Relaxed structures: Tm4CdHgS8

In Tm4CdHgS8, every Cd atom was replaced by Mg or Mn. Each began in the structure of Tm4CdHgS8, and the atoms and the lattice relaxed within its symmetry.

Tm4MgHgS8 (F-43m), held on the lattice of Tm4CdHgS8, spin-polarized, relaxed in LDA (VASP):
{"group": "F-43m", "cell": {"a": 10.939}, "sites": [["Hg", "4a", 0, 0, 0], ["Mg", "4d", 0.25, 0.25, 0.75], ["S", "16e", 0.1197, 0.1197, 0.6197], ["S", "16e", 0.1331, 0.1331, 0.1331], ["Tm", "16e", 0.1241, 0.1241, 0.3759]]}
